Relaxed structures from a DFT study of Rh on Zr's site in ZrO2 (Pca21)

They can include metastable forms and reference structures, such as a clean host or a free molecule. Learned potentials proposed many of the starting structures, and made any amorphous part.

A periodic cell (O64RhZr31, charge +1, net moment 2 μB), relaxed in HSE06:
96
Lattice="10.5722 0 0 5.2861 -10.1442 0 5.2861 0 -10.1948" pbc="T T T"
Zr 16.012 -8.955 -10.176
Zr 13.407 -6.222 -10.151
Zr 10.743 -3.921 -10.191
Zr 8.109 -1.234 -10.178
Zr 18.577 -6.267 -10.111
Rh 11.011 -8.901 -9.993
O 20.058 -9.937 -9.053
O 14.702 -9.984 -8.918
O 12.013 -5.245 -8.886
O 17.292 -5.223 -8.895
O 9.364 -4.883 -8.902
O 14.655 -4.89 -8.901
O 6.783 -0.093 -8.935
O 12.063 -0.14 -8.909
O 16.602 -7.901 -8.405
O 13.95 -7.261 -8.355
O 8.645 -7.233 -8.354
O 11.31 -2.852 -8.429
O 6.035 -2.82 -8.42
O 8.658 -2.186 -8.386
O 13.949 -2.171 -8.376
O 11.27 -7.945 -8.295
Zr 18.363 -8.929 -7.65
Zr 5.125 -1.155 -7.685
Zr 13.118 -8.936 -7.594
Zr 15.701 -6.252 -7.607
Zr 10.391 -6.207 -7.591
Zr 7.767 -3.86 -7.62
Zr 13.052 -3.856 -7.62
Zr 10.449 -1.188 -7.639
O 9.147 -9.961 -6.414
O 14.45 -9.968 -6.376
O 6.479 -5.226 -6.354
O 9.119 -4.902 -6.353
O 14.404 -4.896 -6.352
O 6.514 -0.174 -6.393
O 11.793 -0.167 -6.358
O 11.764 -5.221 -6.334
O 4.563 -2.187 -5.864
O 9.853 -2.215 -5.874
O 7.213 -7.938 -5.845
O 12.502 -7.937 -5.826
O 9.85 -7.273 -5.813
O 15.14 -7.277 -5.819
O 7.2 -2.863 -5.846
O 12.481 -2.848 -5.848
Zr 10.735 -8.971 -5.106
Zr 16.03 -8.964 -5.088
Zr 8.09 -6.275 -5.078
Zr 13.373 -6.255 -5.071
Zr 5.436 -3.849 -5.101
Zr 8.1 -1.187 -5.11
Zr 13.382 -1.18 -5.106
Zr 10.726 -3.86 -5.047
O 14.651 -9.978 -3.864
O 9.351 -9.974 -3.836
O 6.707 -5.256 -3.81
O 12.024 -5.253 -3.792
O 9.368 -4.934 -3.812
O 14.658 -4.895 -3.816
O 6.708 -0.202 -3.835
O 12.008 -0.193 -3.789
O 8.665 -2.268 -3.367
O 6.016 -7.939 -3.281
O 11.27 -7.945 -3.307
O 8.616 -7.29 -3.252
O 13.964 -7.289 -3.256
O 6.002 -2.884 -3.29
O 11.295 -2.886 -3.266
O 3.359 -2.236 -3.324
Zr 13.026 -8.984 -2.566
Zr 5.149 -6.241 -2.626
Zr 7.772 -3.887 -2.555
Zr 5.098 -1.204 -2.558
Zr 7.742 -8.982 -2.536
Zr 10.4 -6.278 -2.539
Zr 13.048 -3.899 -2.527
Zr 10.352 -1.174 -2.522
O 8.898 -0.057 -1.441
O 9.054 -10.043 -1.28
O 9.119 -4.908 -1.262
O 6.369 -0.16 -1.259
O 6.477 -5.345 -1.24
O 11.75 -5.249 -1.246
O 3.849 -5.099 -1.248
O 1.052 -0.068 -1.23
O 1.917 -2.867 -0.759
O 7.19 -2.904 -0.77
O 4.527 -2.292 -0.778
O 9.83 -2.252 -0.757
O 12.538 -7.94 -0.742
O 9.838 -7.294 -0.741
O 7.279 -8.022 -0.587
O 4.7 -7.656 -0.594
Zr 10.718 -3.876 -0.001
Zr 8.064 -1.204 -0.018

A periodic cell (O64RhZr31, net moment 1 μB), relaxed in HSE06:
96
Lattice="10.5722 0 0 5.2861 -10.1442 0 5.2861 0 -10.1948" pbc="T T T"
Zr 16.004 -8.947 -10.185
Zr 18.675 -6.316 -10.152
Zr 13.387 -6.226 -10.17
Zr 10.742 -3.89 -10.189
Zr 8.085 -1.202 -10.184
Rh 10.967 -8.869 -10.015
O 20.013 -9.914 -9.022
O 14.673 -9.972 -8.919
O 12.02 -5.234 -8.892
O 17.313 -5.243 -8.911
O 9.379 -4.875 -8.894
O 14.664 -4.883 -8.902
O 12.035 -0.153 -8.915
O 6.74 -0.099 -8.932
O 16.591 -7.921 -8.392
O 13.945 -7.266 -8.378
O 11.308 -2.85 -8.407
O 6.028 -2.832 -8.412
O 8.644 -2.183 -8.389
O 13.943 -2.167 -8.365
O 11.283 -7.929 -8.339
O 8.646 -7.236 -8.34
Zr 18.365 -8.943 -7.662
Zr 5.12 -1.149 -7.689
Zr 13.1 -8.938 -7.611
Zr 15.707 -6.252 -7.628
Zr 10.397 -6.207 -7.604
Zr 7.763 -3.874 -7.635
Zr 13.059 -3.86 -7.62
Zr 10.431 -1.183 -7.647
O 9.147 -9.963 -6.404
O 14.438 -9.97 -6.382
O 6.48 -5.235 -6.358
O 9.121 -4.9 -6.355
O 6.508 -0.17 -6.389
O 11.793 -0.174 -6.365
O 11.77 -5.221 -6.346
O 14.412 -4.898 -6.348
O 4.572 -2.194 -5.851
O 9.858 -2.21 -5.869
O 7.222 -7.942 -5.847
O 12.505 -7.932 -5.837
O 9.86 -7.268 -5.817
O 15.141 -7.287 -5.842
O 7.207 -2.871 -5.841
O 12.495 -2.854 -5.835
Zr 10.739 -8.962 -5.103
Zr 16.034 -8.965 -5.099
Zr 8.089 -6.271 -5.076
Zr 13.392 -6.258 -5.066
Zr 5.441 -3.87 -5.081
Zr 10.733 -3.862 -5.056
Zr 8.099 -1.193 -5.106
Zr 13.391 -1.181 -5.1
O 14.66 -9.977 -3.861
O 9.362 -9.972 -3.834
O 6.728 -5.251 -3.803
O 12.028 -5.248 -3.806
O 9.379 -4.924 -3.812
O 14.673 -4.919 -3.793
O 6.718 -0.191 -3.83
O 12.013 -0.192 -3.79
O 8.665 -2.252 -3.353
O 6.013 -7.936 -3.316
O 11.273 -7.942 -3.306
O 8.625 -7.284 -3.26
O 13.947 -7.29 -3.264
O 6.005 -2.869 -3.287
O 11.292 -2.881 -3.27
O 3.362 -2.23 -3.312
Zr 13.034 -8.979 -2.552
Zr 5.099 -1.194 -2.553
Zr 7.727 -8.96 -2.527
Zr 5.145 -6.298 -2.518
Zr 10.409 -6.272 -2.54
Zr 7.768 -3.886 -2.548
Zr 13.055 -3.901 -2.533
Zr 10.368 -1.171 -2.517
O 8.929 -0.031 -1.424
O 9.059 -10.009 -1.276
O 6.492 -5.259 -1.251
O 11.77 -5.251 -1.262
O 9.129 -4.902 -1.262
O 6.381 -0.156 -1.265
O 3.849 -4.998 -1.242
O 1.077 -0.068 -1.223
O 1.921 -2.853 -0.761
O 7.197 -2.868 -0.761
O 4.538 -2.244 -0.756
O 7.22 -7.933 -0.684
O 12.497 -7.948 -0.74
O 4.646 -7.439 -0.667
O 9.837 -7.282 -0.742
O 9.844 -2.245 -0.743
Zr 10.741 -3.888 -0.003
Zr 8.08 -1.185 -0.009

A periodic cell (O64RhZr31, charge -1), relaxed in HSE06:
96
Lattice="10.5722 0 0 5.2861 -10.1442 0 5.2861 0 -10.1948" pbc="T T T"
Zr 16.007 -8.948 -10.193
Zr 18.721 -6.324 -10.176
Zr 13.38 -6.234 -10.183
Rh 11.005 -8.882 -9.95
O 20.004 -9.933 -8.999
O 14.66 -9.967 -8.933
O 12.013 -5.239 -8.899
O 17.307 -5.249 -8.915
O 9.374 -4.87 -8.901
O 14.658 -4.883 -8.906
O 12.028 -0.162 -8.93
O 6.745 -0.133 -8.913
O 16.578 -7.938 -8.381
O 13.933 -7.258 -8.375
O 11.302 -2.855 -8.403
O 6.014 -2.846 -8.404
O 8.636 -2.186 -8.395
O 13.939 -2.176 -8.359
O 8.634 -7.232 -8.333
O 11.257 -7.927 -8.215
Zr 18.368 -8.951 -7.678
Zr 5.122 -1.151 -7.686
Zr 10.412 -1.18 -7.665
Zr 13.075 -8.928 -7.617
Zr 15.711 -6.252 -7.641
Zr 10.391 -6.209 -7.603
Zr 7.757 -3.879 -7.648
Zr 13.055 -3.869 -7.627
O 9.147 -9.96 -6.401
O 14.434 -9.969 -6.391
O 6.478 -5.241 -6.361
O 14.416 -4.894 -6.355
O 6.504 -0.175 -6.378
O 11.793 -0.178 -6.39
O 11.771 -5.222 -6.349
O 9.112 -4.893 -6.349
O 9.86 -2.206 -5.875
O 7.23 -7.949 -5.845
O 12.522 -7.948 -5.792
O 9.863 -7.252 -5.778
O 15.147 -7.279 -5.846
O 7.205 -2.87 -5.844
O 12.496 -2.861 -5.832
O 4.573 -2.196 -5.84
Zr 10.74 -8.956 -5.103
Zr 16.036 -8.967 -5.117
Zr 8.082 -6.273 -5.07
Zr 13.399 -6.255 -5.067
Zr 5.443 -3.88 -5.077
Zr 10.728 -3.862 -5.061
Zr 8.099 -1.193 -5.109
Zr 13.391 -1.18 -5.109
O 14.662 -9.972 -3.869
O 9.36 -9.971 -3.838
O 6.74 -5.235 -3.812
O 12.022 -5.249 -3.815
O 9.381 -4.922 -3.812
O 14.668 -4.92 -3.795
O 6.719 -0.193 -3.829
O 12.008 -0.182 -3.835
O 8.658 -2.253 -3.363
O 11.263 -7.954 -3.286
O 6.005 -7.939 -3.319
O 13.928 -7.285 -3.267
O 5.998 -2.867 -3.284
O 11.288 -2.877 -3.275
O 3.354 -2.215 -3.304
O 8.616 -7.276 -3.24
Zr 7.769 -3.883 -2.552
Zr 5.105 -1.185 -2.558
Zr 7.709 -8.973 -2.523
Zr 13.038 -8.983 -2.549
Zr 5.122 -6.328 -2.473
Zr 10.407 -6.273 -2.542
Zr 13.054 -3.899 -2.54
Zr 10.384 -1.158 -2.516
O 8.931 -0.038 -1.434
O 9.086 -9.987 -1.285
O 11.781 -5.258 -1.277
O 6.5 -5.248 -1.257
O 3.851 -4.932 -1.25
O 9.133 -4.9 -1.268
O 1.145 -0.151 -1.282
O 6.39 -0.158 -1.271
O 1.929 -2.871 -0.75
O 7.199 -2.866 -0.757
O 4.546 -2.219 -0.751
O 12.503 -7.963 -0.731
O 7.245 -7.946 -0.673
O 4.619 -7.328 -0.687
O 9.857 -7.263 -0.725
O 9.852 -2.25 -0.739
Zr 5.45 -3.883 -0.005
Zr 10.75 -3.901 -0.007
Zr 2.784 -1.181 -0.018
Zr 8.094 -1.184 -0.012

A periodic cell (O64RhZr31, charge -2, net moment 1 μB), relaxed in HSE06:
96
Lattice="10.5722 0 0 5.2861 -10.1442 0 5.2861 0 -10.1948" pbc="T T T"
Zr 18.697 -6.291 -10.188
Rh 10.885 -8.777 -9.948
O 14.637 -9.974 -8.955
O 19.897 -9.913 -8.976
O 11.985 -0.183 -8.956
O 11.985 -5.274 -8.9
O 17.276 -5.254 -8.908
O 9.342 -4.857 -8.919
O 14.636 -4.887 -8.909
O 6.701 -0.139 -8.942
O 16.559 -7.95 -8.379
O 13.902 -7.271 -8.383
O 5.995 -2.852 -8.387
O 11.289 -2.879 -8.394
O 8.627 -2.184 -8.372
O 13.931 -2.181 -8.374
O 8.622 -7.217 -8.317
O 11.262 -7.966 -7.841
Zr 18.351 -8.963 -7.703
Zr 7.748 -3.877 -7.655
Zr 10.397 -1.183 -7.684
Zr 5.117 -1.118 -7.721
Zr 13.043 -8.955 -7.628
Zr 15.692 -6.255 -7.649
Zr 10.374 -6.222 -7.577
Zr 13.051 -3.882 -7.644
O 14.449 -9.974 -6.405
O 9.163 -9.943 -6.408
O 6.472 -5.244 -6.365
O 9.116 -4.887 -6.354
O 14.415 -4.891 -6.365
O 6.526 -0.222 -6.378
O 11.803 -0.18 -6.429
O 11.785 -5.236 -6.338
O 4.582 -2.19 -5.854
O 9.875 -2.202 -5.861
O 7.239 -7.951 -5.846
O 15.162 -7.263 -5.846
O 7.224 -2.89 -5.825
O 12.505 -2.866 -5.838
O 9.869 -7.202 -5.685
O 12.606 -8.02 -5.646
Zr 16.042 -8.971 -5.143
Zr 10.769 -8.936 -5.138
Zr 8.075 -6.271 -5.061
Zr 13.406 -6.258 -5.057
Zr 5.446 -3.873 -5.089
Zr 10.737 -3.869 -5.065
Zr 8.107 -1.193 -5.115
Zr 13.406 -1.175 -5.132
O 9.369 -9.967 -3.859
O 14.663 -9.964 -3.879
O 12.005 -0.158 -3.906
O 6.739 -5.23 -3.806
O 12.025 -5.247 -3.808
O 9.379 -4.902 -3.809
O 14.675 -4.919 -3.807
O 6.719 -0.197 -3.835
O 11.254 -7.969 -3.251
O 5.995 -7.949 -3.326
O 5.997 -2.862 -3.287
O 11.292 -2.878 -3.273
O 3.358 -2.208 -3.315
O 8.657 -2.241 -3.348
O 8.61 -7.262 -3.226
O 13.929 -7.264 -3.234
Zr 13.048 -8.982 -2.567
Zr 5.118 -1.167 -2.575
Zr 7.717 -8.993 -2.541
Zr 5.125 -6.321 -2.478
Zr 10.396 -6.279 -2.546
Zr 7.771 -3.875 -2.549
Zr 13.054 -3.885 -2.531
Zr 10.411 -1.153 -2.526
O 1.379 -0.384 -1.416
O 8.995 0 -1.431
O 9.167 -9.934 -1.295
O 11.775 -5.272 -1.275
O 6.489 -5.231 -1.258
O 3.85 -4.898 -1.27
O 9.123 -4.9 -1.268
O 6.445 -0.173 -1.29
O 7.211 -7.93 -0.757
O 4.552 -2.201 -0.759
O 12.507 -7.974 -0.718
O 4.567 -7.238 -0.686
O 9.858 -7.25 -0.708
O 1.956 -2.94 -0.693
O 7.203 -2.866 -0.746
O 9.868 -2.234 -0.736
Zr 10.724 -8.959 -0.023
Zr 8.069 -6.266 -0.009
Zr 5.433 -3.882 -0.006
Zr 10.745 -3.902 0
Zr 2.783 -1.159 -0.049
Zr 8.098 -1.167 -0.029

A periodic cell (O64RhZr31, charge -3), relaxed in HSE06:
96
Lattice="10.5722 0 0 5.2861 -10.1442 0 5.2861 0 -10.1948" pbc="T T T"
Zr 18.685 -6.261 -10.186
Zr 10.713 -3.885 -10.193
Zr 16.026 -3.874 -10.168
Zr 8.075 -1.163 -10.165
Zr 13.395 -1.177 -10.161
O 11.946 -0.216 -8.951
O 19.807 -10.053 -8.874
O 14.651 -9.99 -8.947
O 11.986 -5.279 -8.907
O 17.275 -5.267 -8.894
O 9.342 -4.883 -8.912
O 14.638 -4.92 -8.915
O 6.789 -0.294 -8.796
O 16.561 -7.965 -8.412
O 8.627 -7.254 -8.369
O 13.908 -7.298 -8.422
O 5.986 -2.89 -8.365
O 11.286 -2.896 -8.368
O 13.942 -2.278 -8.393
O 8.67 -2.248 -8.352
O 11.282 -7.962 -7.908
Zr 18.372 -9 -7.734
Zr 15.683 -6.282 -7.663
Zr 10.39 -1.199 -7.667
Zr 5.129 -1.111 -7.707
Zr 12.984 -8.973 -7.649
Zr 10.364 -6.287 -7.584
Zr 7.748 -3.906 -7.625
Zr 13.039 -3.908 -7.636
O 14.431 -9.994 -6.407
O 9.158 -9.945 -6.365
O 14.405 -4.9 -6.367
O 11.809 -0.203 -6.411
O 6.441 -5.252 -6.347
O 11.763 -5.256 -6.33
O 9.08 -4.915 -6.327
O 6.492 -0.199 -6.317
O 7.242 -7.95 -5.963
O 15.122 -7.288 -5.903
O 7.216 -2.862 -5.825
O 12.504 -2.877 -5.822
O 4.563 -2.192 -5.83
O 9.867 -2.208 -5.826
O 9.841 -7.226 -5.699
O 12.579 -8.004 -5.636
Zr 16.058 -8.95 -5.178
Zr 10.753 -8.933 -5.105
Zr 13.397 -6.256 -5.073
Zr 5.449 -3.863 -5.081
Zr 10.726 -3.885 -5.064
Zr 8.097 -1.168 -5.108
Zr 13.403 -1.182 -5.113
Zr 8.018 -6.326 -5.019
O 14.662 -9.922 -3.87
O 11.984 -0.121 -3.868
O 9.372 -9.976 -3.84
O 12.032 -5.238 -3.793
O 6.784 -5.126 -3.814
O 9.395 -4.887 -3.785
O 14.684 -4.91 -3.816
O 6.729 -0.175 -3.807
O 6.166 -7.708 -3.633
O 13.957 -7.258 -3.266
O 5.996 -2.823 -3.274
O 11.293 -2.848 -3.275
O 3.35 -2.195 -3.288
O 8.653 -2.183 -3.31
O 11.278 -7.949 -3.232
O 8.671 -7.27 -3.241
Zr 13.054 -8.949 -2.567
Zr 7.709 -8.954 -2.535
Zr 5.137 -6.321 -2.505
Zr 10.407 -6.255 -2.532
Zr 13.048 -3.864 -2.518
Zr 7.781 -3.84 -2.526
Zr 5.115 -1.152 -2.542
Zr 10.405 -1.125 -2.54
O 14.329 -10.042 -1.335
O 9.155 -9.919 -1.281
O 11.773 -5.251 -1.256
O 6.488 -5.218 -1.272
O 9.125 -4.89 -1.258
O 3.851 -4.841 -1.269
O 1.365 -0.396 -1.314
O 6.476 -0.166 -1.284
Rh 5.46 -8.901 -0.964
O 7.202 -7.879 -0.83
O 9.858 -2.219 -0.753
O 12.509 -7.953 -0.73
O 9.856 -7.248 -0.716
O 4.531 -7.144 -0.745
O 1.951 -2.931 -0.673
O 7.2 -2.869 -0.717
O 4.57 -2.182 -0.728
Zr 10.721 -8.96 -0.024
Zr 8.075 -6.253 0

A periodic cell (O64RhZr31, charge +3, net moment 2 μB), relaxed in DD-RSH-CAM:
96
Lattice="10.5722 0 0 5.2861 -10.1442 0 5.2861 0 -10.1948" pbc="T T T"
Zr 16.04 -8.947 -10.159
Zr 10.752 -3.905 -10.162
Zr 16.021 -3.84 -10.183
Zr 8.149 -1.244 -10.161
Zr 13.376 -1.198 -10.172
Rh 10.813 -9.1 -10.058
Zr 18.565 -6.232 -10.096
Zr 13.448 -6.144 -10.116
O 20.046 -9.951 -8.969
O 6.704 -0.158 -8.955
O 14.704 -9.992 -8.906
O 12.026 -5.228 -8.87
O 17.3 -5.192 -8.886
O 9.386 -4.908 -8.906
O 14.664 -4.906 -8.91
O 12.086 -0.112 -8.888
O 11.28 -8.008 -8.582
O 16.601 -7.866 -8.441
O 8.651 -7.253 -8.364
O 13.931 -7.311 -8.429
O 6.026 -2.833 -8.409
O 11.306 -2.828 -8.433
O 8.662 -2.2 -8.394
O 13.944 -2.181 -8.409
Zr 13.097 -8.97 -7.613
Zr 18.329 -8.9 -7.583
Zr 15.687 -6.256 -7.591
Zr 10.382 -6.232 -7.605
Zr 7.764 -3.853 -7.601
Zr 13.034 -3.844 -7.601
Zr 5.127 -1.208 -7.617
Zr 10.442 -1.19 -7.597
O 9.103 -9.995 -6.39
O 9.114 -4.927 -6.368
O 14.37 -4.924 -6.362
O 6.48 -0.147 -6.386
O 14.393 -9.978 -6.349
O 6.456 -5.215 -6.349
O 11.732 -5.205 -6.338
O 11.736 -0.128 -6.321
O 12.437 -7.879 -5.961
O 9.816 -7.313 -5.896
O 15.103 -7.303 -5.854
O 12.458 -2.821 -5.874
O 4.538 -2.225 -5.868
O 9.826 -2.225 -5.857
O 7.165 -7.904 -5.835
O 7.187 -2.839 -5.85
Zr 10.737 -8.949 -5.105
Zr 8.093 -6.259 -5.082
Zr 13.347 -6.257 -5.09
Zr 5.442 -3.858 -5.085
Zr 10.729 -3.863 -5.054
Zr 8.093 -1.191 -5.077
Zr 13.373 -1.199 -5.087
Zr 15.997 -8.94 -5.047
O 9.383 -9.979 -3.827
O 14.669 -10 -3.795
O 6.727 -5.238 -3.796
O 12.045 -5.224 -3.791
O 9.385 -4.926 -3.807
O 14.67 -4.9 -3.83
O 6.736 -0.153 -3.826
O 12.037 -0.183 -3.757
O 6.064 -7.92 -3.262
O 11.342 -7.899 -3.349
O 8.685 -7.309 -3.328
O 14.002 -7.315 -3.311
O 6.037 -2.852 -3.301
O 11.321 -2.85 -3.291
O 3.395 -2.236 -3.324
O 8.681 -2.226 -3.296
Zr 7.834 -8.983 -2.628
Zr 13.043 -8.944 -2.555
Zr 5.147 -6.217 -2.64
Zr 10.422 -6.261 -2.529
Zr 7.784 -3.872 -2.537
Zr 13.064 -3.886 -2.523
Zr 5.129 -1.206 -2.54
Zr 10.396 -1.203 -2.524
O 9.081 -10.002 -1.266
O 3.84 -5.077 -1.26
O 9.136 -4.885 -1.257
O 6.488 -0.158 -1.257
O 14.476 -9.935 -1.226
O 6.481 -5.369 -1.217
O 11.739 -5.218 -1.234
O 1.167 -0.081 -1.173
O 12.509 -7.883 -0.791
O 9.763 -7.331 -0.78
O 7.206 -2.892 -0.756
O 1.911 -2.833 -0.775
O 4.551 -2.276 -0.786
O 9.832 -2.194 -0.762
O 7.076 -7.965 -0.709
O 4.565 -7.573 -0.653

A periodic cell (O64RhZr31, charge +2, net moment 3 μB), relaxed in DD-RSH-CAM:
96
Lattice="10.5722 0 0 5.2861 -10.1442 0 5.2861 0 -10.1948" pbc="T T T"
Zr 13.401 -6.241 -10.166
Zr 10.746 -3.924 -10.186
Zr 15.985 -3.871 -10.186
Zr 13.365 -1.208 -10.192
Zr 16.033 -8.944 -10.148
Zr 18.546 -6.236 -10.087
Zr 8.147 -1.269 -10.144
Rh 11.067 -8.971 -9.985
O 20.149 -10.013 -9.076
O 14.783 -10.019 -8.891
O 11.986 -5.292 -8.865
O 17.283 -5.201 -8.874
O 9.335 -4.857 -8.895
O 14.649 -4.921 -8.9
O 6.867 -0.061 -8.913
O 12.129 -0.11 -8.885
O 11.334 -2.852 -8.457
O 6.054 -2.795 -8.452
O 11.231 -7.947 -8.433
O 16.618 -7.856 -8.431
O 8.695 -7.256 -8.383
O 13.909 -7.315 -8.404
O 8.686 -2.201 -8.379
O 13.972 -2.217 -8.4
Zr 5.126 -1.186 -7.655
Zr 18.351 -8.893 -7.607
Zr 15.676 -6.25 -7.589
Zr 13.045 -3.863 -7.608
Zr 7.736 -3.835 -7.606
Zr 10.487 -1.221 -7.603
Zr 13.204 -8.976 -7.525
Zr 10.324 -6.103 -7.545
O 9.125 -9.971 -6.418
O 6.495 -0.137 -6.395
O 14.446 -10.015 -6.345
O 6.43 -5.202 -6.344
O 11.719 -5.182 -6.307
O 9.073 -4.913 -6.349
O 14.357 -4.93 -6.344
O 11.774 -0.137 -6.327
O 7.179 -7.899 -5.865
O 12.465 -7.904 -5.888
O 9.822 -7.297 -5.878
O 15.092 -7.331 -5.875
O 7.168 -2.83 -5.869
O 12.46 -2.806 -5.886
O 4.535 -2.206 -5.881
O 9.836 -2.241 -5.877
Zr 10.727 -8.961 -5.095
Zr 16.024 -8.955 -5.051
Zr 13.351 -6.271 -5.052
Zr 5.424 -3.833 -5.081
Zr 8.092 -1.21 -5.075
Zr 13.375 -1.176 -5.085
Zr 8.078 -6.278 -5.048
Zr 10.731 -3.83 -5.002
O 9.375 -9.986 -3.832
O 14.663 -9.995 -3.849
O 6.724 -5.235 -3.798
O 12.05 -5.229 -3.771
O 9.387 -4.948 -3.808
O 14.678 -4.909 -3.82
O 6.72 -0.182 -3.831
O 12.025 -0.174 -3.754
O 8.689 -2.285 -3.378
O 6.042 -7.902 -3.318
O 11.304 -7.912 -3.347
O 8.651 -7.312 -3.291
O 13.995 -7.316 -3.298
O 6.024 -2.856 -3.311
O 11.323 -2.858 -3.274
O 3.378 -2.258 -3.348
Zr 13.028 -8.981 -2.561
Zr 5.153 -6.227 -2.642
Zr 7.755 -8.964 -2.521
Zr 10.415 -6.279 -2.527
Zr 7.773 -3.874 -2.533
Zr 13.058 -3.885 -2.502
Zr 5.095 -1.201 -2.542
Zr 10.342 -1.177 -2.505
O 8.88 -0.065 -1.437
O 9.016 -10.078 -1.274
O 9.097 -4.934 -1.263
O 6.345 -0.133 -1.251
O 6.448 -5.325 -1.238
O 11.728 -5.227 -1.223
O 3.829 -5.133 -1.248
O 1.006 -0.037 -1.197
O 12.588 -7.913 -0.764
O 9.844 -7.32 -0.767
O 7.177 -2.889 -0.779
O 1.902 -2.845 -0.766
O 4.517 -2.329 -0.801
O 9.81 -2.281 -0.792
O 7.257 -7.978 -0.67
O 4.721 -7.701 -0.636

A periodic cell (O64RhZr31, charge +1, net moment 2 μB), relaxed in DD-RSH-CAM:
96
Lattice="10.5722 0 0 5.2861 -10.1442 0 5.2861 0 -10.1948" pbc="T T T"
Zr 16.02 -8.948 -10.157
Zr 10.744 -3.914 -10.173
Zr 15.996 -3.868 -10.177
Zr 8.114 -1.244 -10.168
Zr 18.567 -6.251 -10.089
Zr 13.396 -6.245 -10.144
Rh 11.02 -8.951 -9.978
O 20.092 -9.973 -9.042
O 14.734 -10.003 -8.914
O 12.035 -5.233 -8.882
O 17.308 -5.2 -8.882
O 9.385 -4.904 -8.9
O 14.677 -4.913 -8.898
O 6.809 -0.091 -8.919
O 12.094 -0.121 -8.902
O 16.62 -7.873 -8.429
O 8.657 -7.252 -8.365
O 13.965 -7.289 -8.38
O 6.048 -2.804 -8.435
O 11.327 -2.832 -8.449
O 8.677 -2.21 -8.406
O 13.966 -2.204 -8.403
O 11.288 -7.936 -8.329
Zr 5.127 -1.17 -7.665
Zr 13.114 -8.928 -7.575
Zr 18.363 -8.918 -7.628
Zr 15.696 -6.254 -7.595
Zr 10.391 -6.226 -7.581
Zr 7.769 -3.852 -7.603
Zr 13.054 -3.856 -7.609
Zr 10.451 -1.196 -7.623
O 9.12 -9.981 -6.405
O 14.423 -9.987 -6.37
O 6.487 -0.153 -6.381
O 6.451 -5.205 -6.346
O 11.736 -5.207 -6.329
O 9.092 -4.925 -6.35
O 14.376 -4.917 -6.349
O 11.766 -0.148 -6.347
O 7.191 -7.913 -5.866
O 7.183 -2.839 -5.865
O 12.464 -2.825 -5.872
O 4.542 -2.209 -5.881
O 9.833 -2.237 -5.891
O 12.488 -7.916 -5.843
O 9.831 -7.296 -5.835
O 15.121 -7.299 -5.843
Zr 10.729 -8.966 -5.092
Zr 16.025 -8.959 -5.072
Zr 8.089 -6.28 -5.063
Zr 13.365 -6.258 -5.06
Zr 5.432 -3.84 -5.09
Zr 8.095 -1.19 -5.095
Zr 13.373 -1.184 -5.087
Zr 10.724 -3.854 -5.038
O 14.669 -9.996 -3.857
O 9.376 -9.993 -3.831
O 6.727 -5.239 -3.799
O 12.044 -5.233 -3.783
O 9.387 -4.944 -3.806
O 14.678 -4.908 -3.818
O 6.726 -0.182 -3.828
O 12.028 -0.169 -3.776
O 8.677 -2.281 -3.379
O 6.03 -7.914 -3.309
O 11.289 -7.923 -3.324
O 8.634 -7.308 -3.273
O 13.982 -7.306 -3.281
O 6.015 -2.86 -3.312
O 11.307 -2.862 -3.288
O 3.37 -2.253 -3.34
Zr 13.025 -8.977 -2.56
Zr 5.153 -6.232 -2.632
Zr 7.739 -8.968 -2.511
Zr 10.4 -6.281 -2.527
Zr 7.773 -3.876 -2.539
Zr 13.046 -3.889 -2.514
Zr 5.095 -1.206 -2.543
Zr 10.357 -1.176 -2.509
O 8.891 -0.059 -1.437
O 9.035 -10.062 -1.278
O 3.818 -5.115 -1.255
O 9.088 -4.932 -1.256
O 6.354 -0.137 -1.255
O 6.439 -5.322 -1.232
O 11.722 -5.23 -1.234
O 1.054 -0.073 -1.214
O 12.568 -7.921 -0.758
O 9.843 -7.314 -0.76
O 1.905 -2.854 -0.772
O 7.177 -2.878 -0.788
O 4.515 -2.314 -0.798
O 9.816 -2.271 -0.782
O 7.256 -7.989 -0.63
O 4.699 -7.654 -0.613
Zr 8.074 -1.205 -0.003
